Relaxed structures: Sc2GaAlN4

One point defect at a time was put into Sc2GaAlN4: Sc vacancy (site 1 of 2); Al-on-Sc antisite (site 1 of 2). The perfect cell has 32 atoms. Its lattice was held, and the atoms relaxed.

A neutral Sc vacancy (site 1 of 2) in Sc2GaAlN4 (Pm), 32-atom cell, spin-polarized, relaxed in r2SCAN:
31
Lattice="4.569 -6.5619 0.0026 4.569 6.5619 0.0026 -4.5652 0 6.7047" pbc="T T T"
N 3.471 -3.31 1.749
Sc 2.241 -1.64 1.729
N 3.471 0.029 1.749
N -0.793 0.177 1.741
Sc 6.807 1.594 1.736
Sc 2.238 1.687 1.733
N 3.776 3.104 1.744
Ga 4.487 -3.316 3.402
Ga 4.487 0.035 3.402
N 1.087 -4.951 3.501
Ga 0.02 -3.27 3.476
N 1.099 -1.64 3.49
Ga 0.02 -0.011 3.476
N 1.087 1.67 3.501
N 0.918 4.921 3.687
N 3.259 -3.289 4.92
N -1.268 -0.001 4.933
N 3.259 0.009 4.92
N 3.301 3.282 4.936
Al 2.266 -4.933 4.986
Al -2.244 -1.64 4.98
Al 2.246 -1.64 4.988
Al 2.266 1.652 4.986
N 1.189 -1.64 6.508
N -3.276 -1.64 6.564
Sc 4.598 -0.012 6.553
N -3.3 1.632 6.588
N 1.269 1.649 6.59
Sc 0.029 3.293 6.551
Sc 0.02 -3.269 6.658
Sc 0.02 -0.012 6.658

A neutral Sc vacancy (site 1 of 2) in Sc2GaAlN4 (Pm), 32-atom cell, spin-polarized, relaxed in PBEsol (doubtful):
31
Lattice="4.5548 -6.5489 0.0028 4.5548 6.5489 0.0028 -4.5508 0 6.688" pbc="T T T"
N 3.46 -3.298 1.743
Sc 2.235 -1.637 1.731
N 3.46 0.024 1.743
N -0.803 0.175 1.718
Sc 6.796 1.583 1.728
Sc 2.241 1.691 1.725
N 3.752 3.1 1.721
Ga 0.009 -3.271 3.443
Ga 4.485 -3.304 3.395
Ga 0.009 -0.003 3.443
Ga 4.485 0.029 3.395
N 1.09 -4.943 3.486
N 1.087 -1.637 3.485
N 1.09 1.669 3.486
N 0.909 4.912 3.697
N 3.256 -3.282 4.917
N -1.257 0.003 4.925
N 3.256 0.008 4.917
N 3.298 3.272 4.928
Al 2.26 -4.92 4.976
Al -2.236 -1.637 4.971
Al 2.256 -1.637 4.965
Al 2.26 1.646 4.976
N 1.172 -1.637 6.475
Sc 0.004 -3.277 6.643
N -3.255 -1.637 6.568
Sc 0.004 0.002 6.643
Sc 4.586 -0.014 6.557
N -3.295 1.636 6.578
N 1.26 1.638 6.581
Sc 0.031 3.289 6.554

A neutral Sc vacancy (site 1 of 2) in Sc2GaAlN4 (Pm), 32-atom cell, spin-polarized, relaxed in r2SCAN+D3(BJ):
31
Lattice="4.547 -6.5442 0.0049 4.547 6.5442 0.0049 -4.5399 0 6.6912" pbc="T T T"
N 3.454 -3.302 1.747
Sc 2.225 -1.636 1.728
N 3.454 0.03 1.747
N -0.793 0.163 1.739
Sc 6.773 1.585 1.736
Sc 2.226 1.687 1.731
N 3.754 3.109 1.744
Ga 4.47 -3.306 3.395
Ga 4.47 0.034 3.395
N 1.083 -4.937 3.496
Ga 0.021 -3.261 3.47
N 1.096 -1.636 3.492
Ga 0.021 -0.011 3.47
N 1.083 1.665 3.496
N 0.922 4.908 3.671
N 3.247 -3.281 4.911
N -1.259 -0.001 4.926
N 3.247 0.008 4.911
N 3.288 3.273 4.931
Al 2.258 -4.92 4.978
Al -2.23 -1.636 4.968
Al 2.242 -1.636 4.983
Al 2.258 1.648 4.978
N -3.257 -1.636 6.549
N 1.202 -1.636 6.512
Sc 4.574 -0.013 6.545
Sc 0.027 3.285 6.541
Sc 0.023 -3.259 6.649
Sc 0.023 -0.014 6.649
N -3.282 1.628 6.575
N 1.265 1.644 6.58

A neutral Al-on-Sc antisite (site 1 of 2) in Sc2GaAlN4 (Pm), 32-atom cell, relaxed in r2SCAN:
32
Lattice="4.569 -6.5619 0.0026 4.569 6.5619 0.0026 -4.5652 0 6.7047" pbc="T T T"
N 5.941 -1.64 0.034
Sc 2.277 -4.963 1.746
N 3.512 -3.294 1.727
Sc 2.257 -1.64 1.743
N 3.512 0.013 1.727
Sc 2.277 1.682 1.746
Al 2.333 4.921 1.728
N -1.1 -0.107 1.754
N 3.469 3.388 1.757
N 1.183 4.921 3.332
Ga -0.042 -3.264 3.422
Ga -0.042 -0.017 3.422
Ga 4.571 -0.012 3.391
Ga 0.002 3.293 3.388
N 1.079 -4.911 3.482
N 1.093 -1.64 3.541
N 1.079 1.63 3.482
N 3.312 -3.276 4.925
N 3.312 -0.005 4.925
Al 2.263 4.921 4.939
Al 2.26 -4.921 4.985
Al 2.285 -1.64 5.026
N -1.279 -0.001 4.952
Al 2.26 1.64 4.985
N 3.29 3.282 4.955
Sc 0.033 -3.258 6.645
N -3.319 -1.64 6.565
Sc 0.033 -0.023 6.645
Sc 4.553 -0.008 6.64
N -3.314 1.642 6.61
N 1.255 1.639 6.612
Sc -0.016 3.288 6.637

A neutral Al-on-Sc antisite (site 1 of 2) in Sc2GaAlN4 (Pm), 32-atom cell, relaxed in PBEsol:
32
Lattice="4.5548 -6.5489 0.0028 4.5548 6.5489 0.0028 -4.5508 0 6.688" pbc="T T T"
N 5.908 -1.637 0.033
Sc 2.27 -4.951 1.736
N 3.496 -3.286 1.718
Sc 2.249 -1.637 1.734
N -1.097 -0.1 1.743
N 3.496 0.012 1.718
Sc 2.27 1.676 1.736
N 3.458 3.375 1.746
Al 2.32 4.912 1.721
N 1.176 4.912 3.324
Ga -0.037 -3.259 3.41
Ga -0.037 -0.016 3.41
Ga 4.558 -0.012 3.382
Ga 0.003 3.286 3.379
N 1.081 -4.902 3.466
N 1.094 -1.637 3.52
N 1.081 1.627 3.466
N 3.309 -3.27 4.919
N -1.267 -0.002 4.945
N 3.309 -0.005 4.919
N 3.288 3.276 4.948
Al 2.257 4.912 4.931
Al 2.256 -4.911 4.975
Al 2.278 -1.637 5.015
Al 2.256 1.636 4.975
Sc 0.029 -3.253 6.633
N -3.313 -1.637 6.559
Sc 0.029 -0.022 6.633
Sc 4.539 -0.007 6.629
N -3.31 1.639 6.601
N 1.245 1.635 6.604
Sc -0.015 3.281 6.626

A neutral Al-on-Sc antisite (site 1 of 2) in Sc2GaAlN4 (Pm), 32-atom cell, relaxed in r2SCAN+D3(BJ):
32
Lattice="4.547 -6.5442 0.0049 4.547 6.5442 0.0049 -4.5399 0 6.6912" pbc="T T T"
N 5.916 -1.636 0.039
Sc 2.266 -4.95 1.744
N 3.497 -3.284 1.726
Sc 2.242 -1.636 1.742
N 3.497 0.012 1.726
Sc 2.266 1.678 1.744
Al 2.323 4.908 1.727
N -1.09 -0.106 1.752
N 3.457 3.378 1.757
N 1.179 4.908 3.326
Ga -0.039 -3.256 3.417
Ga -0.039 -0.017 3.417
Ga 4.55 -0.013 3.387
Ga 0.003 3.285 3.382
N 1.076 -4.898 3.479
N 1.089 -1.636 3.538
N 1.076 1.626 3.479
N 3.299 -3.267 4.917
N -1.271 -0.002 4.943
N 3.299 -0.005 4.917
N 3.276 3.274 4.948
Al 2.254 4.908 4.931
Al 2.252 -4.908 4.977
Al 2.278 -1.636 5.019
Al 2.252 1.636 4.977
Sc 0.034 -3.248 6.633
N -3.299 -1.636 6.552
Sc 0.034 -0.024 6.633
Sc 4.532 -0.007 6.63
N -3.294 1.639 6.597
N 1.253 1.633 6.602
Sc -0.015 3.279 6.625

A neutral Al-on-Sc antisite (site 1 of 2) in Sc2GaAlN4 (Pm), 32-atom cell, relaxed in HSE06:
32
Lattice="4.5709 -6.5602 0.0032 4.5709 6.5602 0.0032 -4.5663 0 6.6919" pbc="T T T"
N 5.935 -1.64 0.034
Sc 2.281 -4.962 1.742
N 3.512 -3.293 1.721
Sc 2.264 -1.64 1.739
N -1.101 -0.105 1.747
N 3.512 0.013 1.721
Sc 2.281 1.682 1.742
N 3.47 3.385 1.75
Al 2.335 4.92 1.724
N 1.182 4.92 3.327
Ga -0.042 -3.261 3.415
Ga -0.042 -0.019 3.415
Ga 4.573 -0.011 3.385
Ga 0.002 3.292 3.381
N 1.081 -4.909 3.473
N 1.096 -1.64 3.528
N 1.081 1.629 3.473
N 3.316 -3.275 4.92
N -1.276 -0.002 4.947
N 3.316 -0.005 4.92
N 3.295 3.282 4.95
Al 2.264 4.92 4.932
Al 2.26 -4.92 4.977
Al 2.285 -1.64 5.016
Al 2.26 1.64 4.977
Sc 0.035 -3.259 6.634
N -3.322 -1.64 6.558
Sc 0.035 -0.021 6.634
Sc 4.558 -0.009 6.628
N -3.319 1.641 6.602
N 1.252 1.639 6.605
Sc -0.013 3.289 6.625
